Relaxed structures: YZrAs

The outermost plane of Y on both faces of a (100) film of YZrAs was replaced by Tb, Dy or Er. The film has 12 atoms in its cell. They relaxed, at the in-plane lattice that an earlier step gave it.

A (100) film of YZrAs, about 8 Å thick (on the ordered crystal's own axes), relaxed in PBEsol:
12
Lattice="4.0739 0 0 0 7.8204 0 0 0 19.1111" pbc="T T F"
Zr 2.037 0.108 6.403
As 0 2.039 6.605
Y 0 5.028 6.558
Zr 0 0.001 8.507
As 2.037 5.845 8.47
Y 2.037 2.772 8.555
As 0 1.976 10.641
Y 0 5.048 10.556
Zr 2.037 7.819 10.604
As 2.037 5.781 12.506
Y 2.037 2.792 12.553
Zr 0 7.712 12.708

A (100) film of YZrAs, about 8 Å thick (on the ordered crystal's own axes), relaxed in r2SCAN:
12
Lattice="4.0739 0 0 0 7.8204 0 0 0 19.1111" pbc="T T F"
Zr 2.037 0.124 6.321
Y 0 5.067 6.438
As 0 2.083 6.548
Zr 0 0.011 8.476
Y 2.037 2.766 8.533
As 2.037 5.822 8.453
Y 0 5.054 10.578
Zr 2.037 7.809 10.635
As 0 1.999 10.658
As 2.037 5.737 12.564
Y 2.037 2.754 12.673
Zr 0 7.697 12.79

A (100) film of YZrAs, about 8 Å thick (on the ordered crystal's own axes), with Tb for the outermost Y, spin-polarized, relaxed in PBEsol:
12
Lattice="4.0739 0 0 0 7.8204 0 0 0 19.3036" pbc="T T F"
Zr 2.037 0.115 6.493
Tb 0 5.035 6.608
As 0 2.029 6.702
Zr 0 -0.001 8.601
As 2.037 5.844 8.551
Y 2.037 2.773 8.658
Y 0 5.048 10.646
Zr 2.037 0.001 10.703
As 0 1.976 10.753
As 2.037 5.792 12.601
Tb 2.037 2.785 12.696
Zr 0 7.705 12.811

A (100) film of YZrAs, about 8 Å thick (on the ordered crystal's own axes), with Er for the outermost Y, spin-polarized, relaxed in PBEsol:
12
Lattice="4.0739 0 0 0 7.8204 0 0 0 19.3036" pbc="T T F"
Zr 2.037 0.136 6.504
Er 0 5.067 6.559
As 0 2.038 6.712
Y 2.037 2.761 8.645
As 2.037 5.842 8.563
Zr 0 7.813 8.606
Zr 2.037 0.007 10.698
As 0 1.979 10.741
Y 0 5.06 10.658
As 2.037 5.782 12.592
Er 2.037 2.753 12.744
Zr 0 7.684 12.799
